Relaxed structures: ZnGe2HfO5

In ZnGe2HfO5, every Zn atom was replaced by Mg or Cd. Each began in the structure of ZnGe2HfO5, and the atoms and the lattice relaxed within its symmetry.

ZnGe2HfO5 (P3m1), unstable to distortion according to a learned potential, relaxed in rev-vdW-DF2 (VASP):
{"group": "P3m1", "cell": {"a": 3.21, "c": 15.192}, "sites": [["Ge", "1b", "1/3", "2/3", 0.9097], ["Ge", "1c", "2/3", "1/3", 0.1606], ["Hf", "1a", 0, 0, 0.6479], ["O", "1a", 0, 0, 0.9693], ["O", "1b", "1/3", "2/3", 0.2198], ["O", "1b", "1/3", "2/3", 0.5863], ["O", "1c", "2/3", "1/3", 0.401], ["O", "1c", "2/3", "1/3", 0.714], ["Zn", "1a", 0, 0, 0.3914]]}

MgGe2HfO5 (P3m1), unstable to distortion according to a learned potential, relaxed in rev-vdW-DF2 (VASP):
{"group": "P3m1", "cell": {"a": 3.215, "c": 15.259}, "sites": [["Ge", "1b", "1/3", "2/3", 0.9106], ["Ge", "1c", "2/3", "1/3", 0.1598], ["Hf", "1a", 0, 0, 0.6513], ["Mg", "1a", 0, 0, 0.3862], ["O", "1a", 0, 0, 0.9698], ["O", "1b", "1/3", "2/3", 0.2189], ["O", "1b", "1/3", "2/3", 0.5902], ["O", "1c", "2/3", "1/3", 0.396], ["O", "1c", "2/3", "1/3", 0.7171]]}

CdGe2HfO5 (P3m1), unstable to distortion according to a learned potential, relaxed in rev-vdW-DF2 (VASP):
{"group": "P3m1", "cell": {"a": 3.299, "c": 14.163}, "sites": [["Cd", "1a", 0, 0, 0.3737], ["Ge", "1b", "1/3", "2/3", 0.9042], ["Ge", "1c", "2/3", "1/3", 0.1436], ["Hf", "1a", 0, 0, 0.651], ["O", "1a", 0, 0, 0.9678], ["O", "1b", "1/3", "2/3", 0.2076], ["O", "1b", "1/3", "2/3", 0.5942], ["O", "1c", "2/3", "1/3", 0.4338], ["O", "1c", "2/3", "1/3", 0.7241]]}

CdGe2HfO5 (P3m1), held on the lattice of ZnGe2HfO5, relaxed in rev-vdW-DF2 (VASP):
{"group": "P3m1", "cell": {"a": 3.21, "c": 15.188}, "sites": [["Cd", "1a", 0, 0, 0.3711], ["Ge", "1b", "1/3", "2/3", 0.9063], ["Ge", "1c", "2/3", "1/3", 0.1454], ["Hf", "1a", 0, 0, 0.6521], ["O", "1a", 0, 0, 0.9687], ["O", "1b", "1/3", "2/3", 0.209], ["O", "1b", "1/3", "2/3", 0.5933], ["O", "1c", "2/3", "1/3", 0.4332], ["O", "1c", "2/3", "1/3", 0.7209]]}
